Relaxed structures: Zr2CN

Films of Zr2CN with (100) faces were cut to different thicknesses. Each has the bulk's composition, and bare surfaces. Indices refer to the conventional cell of the ordered crystal (P4/nmm). On the cubic axes of the simpler crystal in which C and N aren't told apart, (100) is of the type {110}. The in-plane lattice was held at the bulk's, and all atoms relaxed.

Zr2CN (P4/nmm), relaxed in PBEsol (Quantum ESPRESSO):
{"group": "P4/nmm", "origin": 2, "cell": {"a": 3.26, "c": 9.251}, "sites": [["C", "2c", 0.25, 0.25, 0.1287], ["N", "2c", 0.25, 0.25, 0.6214], ["Zr", "2c", 0.25, 0.25, 0.3715], ["Zr", "2c", 0.25, 0.25, 0.8762]]}

The (100) surface of Zr2CN (P4/nmm), 4.9 Å film, relaxed in PBEsol (Quantum ESPRESSO):
12
Lattice="3.2598 0 0 0 9.2508 0 0 0 16.2603" pbc="T T F"
C 1.63 6.883 6.517
Zr 1.63 0.067 6.608
N 1.63 2.305 6.597
Zr 1.63 4.611 6.646
C 0 0.025 8.13
Zr 0 2.324 8.13
N 0 4.623 8.13
Zr 0 6.946 8.13
Zr 1.63 4.611 9.614
Zr 1.63 0.067 9.652
N 1.63 2.305 9.663
C 1.63 6.883 9.743

The (100) surface of Zr2CN (P4/nmm), 6.5 Å film, relaxed in PBEsol (Quantum ESPRESSO):
16
Lattice="3.2598 0 0 0 9.2508 0 0 0 17.8904" pbc="T T F"
Zr 1.63 0.018 6.609
N 1.63 2.304 6.63
C 1.63 6.882 6.571
Zr 1.63 4.642 6.69
C 0 0.012 8.024
Zr 0 2.314 8.041
Zr 0 6.938 8.042
N 0 4.612 8.085
Zr 1.63 0 9.848
N 1.63 2.326 9.806
Zr 1.63 4.624 9.85
C 1.63 6.926 9.866
Zr 0 2.296 11.2
C 0 0.056 11.319
N 0 4.634 11.261
Zr 0 6.92 11.281

The (100) surface of Zr2CN (P4/nmm), 8.2 Å film, relaxed in PBEsol (Quantum ESPRESSO):
20
Lattice="3.2598 0 0 0 9.2508 0 0 0 19.5206" pbc="T T F"
C 1.63 6.881 6.527
Zr 1.63 -0.001 6.604
N 1.63 2.303 6.657
Zr 1.63 4.682 6.69
C 0 0.016 8.049
Zr 0 2.302 8.046
N 0 4.618 8.097
Zr 0 6.953 8.109
Zr 1.63 0.028 9.76
N 1.63 2.339 9.76
Zr 1.63 4.617 9.76
C 1.63 6.91 9.76
N 0 4.618 11.424
Zr 0 6.953 11.411
C 0 0.016 11.471
Zr 0 2.302 11.475
Zr 1.63 4.682 12.831
Zr 1.63 -0.001 12.917
N 1.63 2.303 12.863
C 1.63 6.881 12.994

The (100) surface of Zr2CN (P4/nmm), 9.8 Å film, relaxed in PBEsol (Quantum ESPRESSO):
24
Lattice="3.2598 0 0 0 9.2508 0 0 0 21.1507" pbc="T T F"
C 1.63 6.874 6.542
Zr 1.63 0.007 6.593
N 1.63 2.291 6.667
Zr 1.63 4.679 6.67
C 0 0.015 8.036
Zr 0 2.311 8.05
N 0 4.62 8.125
Zr 0 6.95 8.086
Zr 1.63 0.006 9.787
N 1.63 2.339 9.77
Zr 1.63 4.638 9.764
C 1.63 6.907 9.781
C 0 0.032 11.369
Zr 0 2.3 11.387
N 0 4.599 11.381
Zr 0 6.932 11.363
N 1.63 2.318 13.026
Zr 1.63 4.627 13.101
C 1.63 6.923 13.114
Zr 1.63 9.239 13.065
Zr 0 2.26 14.481
N 0 4.647 14.483
C 0 0.064 14.609
Zr 0 6.931 14.558
